Relaxed structures: ZrV4Mo

One point defect at a time was put into ZrV4Mo: V vacancy; Zr vacancy; Mo vacancy. The perfect cell has 24 atoms. Its lattice was held, and the atoms relaxed.

ZrV4Mo (F-43m), relaxed in r2SCAN:
{"group": "F-43m", "cell": {"a": 7.151}, "sites": [["Mo", "4c", 0.25, 0.25, 0.25], ["V", "16e", 0.1253, 0.1253, 0.6253], ["Zr", "4a", 0, 0, 0]]}

A neutral V vacancy in ZrV4Mo (F-43m), 24-atom cell, relaxed in r2SCAN (doubtful: the result may have an error that comes from the set-up or the analysis):
{"group": "R3m", "cell": {"a": 10.113, "c": 12.386}, "sites": [["Mo", "3a", 0, 0, 0.7441], ["Mo", "9b", 0.0153, 0.5077, 0.7525], ["V", "9b", 0.0823, 0.1647, 0.5286], ["V", "9b", 0.1661, 0.083, 0.2226], ["V", "9b", 0.1674, 0.3348, 0.7075], ["V", "18c", 0.0808, 0.414, 0.541], ["Zr", "3a", 0, 0, 0.0047], ["Zr", "9b", 0.1717, 0.3433, 0.3322]]}

A neutral V vacancy in ZrV4Mo (F-43m), 24-atom cell, relaxed in PBEsol (doubtful: the result may have an error that comes from the set-up or the analysis):
{"group": "R3m", "cell": {"a": 10.03, "c": 12.284}, "sites": [["Mo", "3a", 0, 0, 0.7441], ["Mo", "9b", 0.0155, 0.5077, 0.7524], ["V", "9b", 0.0817, 0.1635, 0.5277], ["V", "9b", 0.1655, 0.0827, 0.2235], ["V", "9b", 0.1672, 0.3344, 0.7078], ["V", "18c", 0.0001, 0.2525, 0.8744], ["Zr", "3a", 0, 0, 0.0047], ["Zr", "9b", 0.1718, 0.3435, 0.3319]]}

A neutral Zr vacancy in ZrV4Mo (F-43m), 24-atom cell, relaxed in r2SCAN (doubtful: the result may have an error that comes from the set-up or the analysis):
{"group": "P-43m", "cell": {"a": 7.151}, "sites": [["Mo", "4e", 0.2604, 0.2604, 0.2604], ["V", "4e", 0.3708, 0.3708, 0.6292], ["V", "12i", 0.1189, 0.1189, 0.6309], ["Zr", "3c", 0, 0.5, 0.5]]}

A neutral Zr vacancy in ZrV4Mo (F-43m), 24-atom cell, relaxed in PBEsol (doubtful: the result may have an error that comes from the set-up or the analysis):
{"group": "P-43m", "cell": {"a": 7.092}, "sites": [["Mo", "4e", 0.2585, 0.2585, 0.2585], ["V", "4e", 0.3716, 0.3716, 0.6284], ["V", "12i", 0.1196, 0.1196, 0.6311], ["Zr", "3c", 0, 0.5, 0.5]]}

A neutral Mo vacancy in ZrV4Mo (F-43m), 24-atom cell, relaxed in r2SCAN (doubtful: the result may have an error that comes from the set-up or the analysis):
{"group": "P-43m", "cell": {"a": 7.151}, "sites": [["Mo", "3c", 0, 0.5, 0.5], ["V", "4e", 0.3775, 0.3775, 0.3775], ["V", "12i", 0.1342, 0.1342, 0.3889], ["Zr", "4e", 0.2432, 0.2432, 0.7568]]}

A neutral Mo vacancy in ZrV4Mo (F-43m), 24-atom cell, relaxed in PBEsol (doubtful: the result may have an error that comes from the set-up or the analysis):
{"group": "P-43m", "cell": {"a": 7.092}, "sites": [["Mo", "3c", 0, 0.5, 0.5], ["V", "4e", 0.3766, 0.3766, 0.3766], ["V", "12i", 0.1317, 0.1317, 0.3852], ["Zr", "4e", 0.2463, 0.2463, 0.7537]]}
